Relaxed structures: Zr6IrSb2

Biaxial strain was applied to Zr6IrSb2 in the (0001) plane. Positive strain is tensile. Indices refer to the conventional cell of the ordered crystal (P-62m). The atoms and the rest of the lattice relaxed, so that the only stress is the imposed one.

Zr6IrSb2 (P-62m), relaxed in PBEsol (VASP):
{"group": "P-62m", "cell": {"a": 7.807, "c": 3.617}, "sites": [["Ir", "1a", 0, 0, 0], ["Sb", "2d", "1/3", "2/3", 0.5], ["Zr", "3f", 0, 0.5957, 0], ["Zr", "3g", 0, 0.2507, 0.5]]}

Zr6IrSb2 (P-62m), -2.4% biaxial strain in the (0001) plane, relaxed in r2SCAN (VASP):
{"group": "P-62m", "cell": {"a": 7.686, "c": 3.758}, "sites": [["Ir", "1a", 0, 0, 0], ["Sb", "2d", "1/3", "2/3", 0.5], ["Zr", "3f", 0, 0.5932, 0], ["Zr", "3g", 0, 0.248, 0.5]]}

Zr6IrSb2 (P-62m), -2.4% biaxial strain in the (0001) plane, relaxed in PBEsol (VASP):
{"group": "P-62m", "cell": {"a": 7.62, "c": 3.711}, "sites": [["Ir", "1a", 0, 0, 0], ["Sb", "2d", "1/3", "2/3", 0.5], ["Zr", "3f", 0, 0.5933, 0], ["Zr", "3g", 0, 0.2494, 0.5]]}

Zr6IrSb2 (P-62m), -1.2% biaxial strain in the (0001) plane, relaxed in r2SCAN (VASP):
{"group": "P-62m", "cell": {"a": 7.781, "c": 3.708}, "sites": [["Ir", "1a", 0, 0, 0], ["Sb", "2d", "1/3", "2/3", 0.5], ["Zr", "3f", 0, 0.5943, 0], ["Zr", "3g", 0, 0.2487, 0.5]]}

Zr6IrSb2 (P-62m), -1.2% biaxial strain in the (0001) plane, relaxed in PBEsol (VASP):
{"group": "P-62m", "cell": {"a": 7.714, "c": 3.661}, "sites": [["Ir", "1a", 0, 0, 0], ["Sb", "2d", "1/3", "2/3", 0.5], ["Zr", "3f", 0, 0.5946, 0], ["Zr", "3g", 0, 0.2502, 0.5]]}

Zr6IrSb2 (P-62m), +1.2% biaxial strain in the (0001) plane, relaxed in r2SCAN (VASP):
{"group": "P-62m", "cell": {"a": 7.97, "c": 3.628}, "sites": [["Ir", "1a", 0, 0, 0], ["Sb", "2d", "1/3", "2/3", 0.5], ["Zr", "3f", 0, 0.5957, 0], ["Zr", "3g", 0, 0.2493, 0.5]]}

Zr6IrSb2 (P-62m), +1.2% biaxial strain in the (0001) plane, relaxed in PBEsol (VASP):
{"group": "P-62m", "cell": {"a": 7.901, "c": 3.58}, "sites": [["Ir", "1a", 0, 0, 0], ["Sb", "2d", "1/3", "2/3", 0.5], ["Zr", "3f", 0, 0.5965, 0], ["Zr", "3g", 0, 0.251, 0.5]]}

Zr6IrSb2 (P-62m), +2.4% biaxial strain in the (0001) plane, relaxed in r2SCAN (VASP):
{"group": "P-62m", "cell": {"a": 8.064, "c": 3.597}, "sites": [["Ir", "1a", 0, 0, 0], ["Sb", "2d", "1/3", "2/3", 0.5], ["Zr", "3f", 0, 0.5961, 0], ["Zr", "3g", 0, 0.2492, 0.5]]}

Zr6IrSb2 (P-62m), +2.4% biaxial strain in the (0001) plane, relaxed in PBEsol (VASP):
{"group": "P-62m", "cell": {"a": 7.995, "c": 3.547}, "sites": [["Ir", "1a", 0, 0, 0], ["Sb", "2d", "1/3", "2/3", 0.5], ["Zr", "3f", 0, 0.5972, 0], ["Zr", "3g", 0, 0.251, 0.5]]}

Zr6IrSb2 (P-62m), +2.4% biaxial strain in the (0001) plane, other dimensions held, relaxed in r2SCAN (VASP):
{"group": "P-62m", "cell": {"a": 8.064, "c": 3.665}, "sites": [["Ir", "1a", 0, 0, 0], ["Sb", "2d", "1/3", "2/3", 0.5], ["Zr", "3f", 0, 0.5958, 0], ["Zr", "3g", 0, 0.2476, 0.5]]}

Zr6IrSb2 (P-62m), +2.4% biaxial strain in the (0001) plane, other dimensions held, relaxed in PBEsol (VASP):
{"group": "P-62m", "cell": {"a": 7.995, "c": 3.617}, "sites": [["Ir", "1a", 0, 0, 0], ["Sb", "2d", "1/3", "2/3", 0.5], ["Zr", "3f", 0, 0.5966, 0], ["Zr", "3g", 0, 0.2492, 0.5]]}
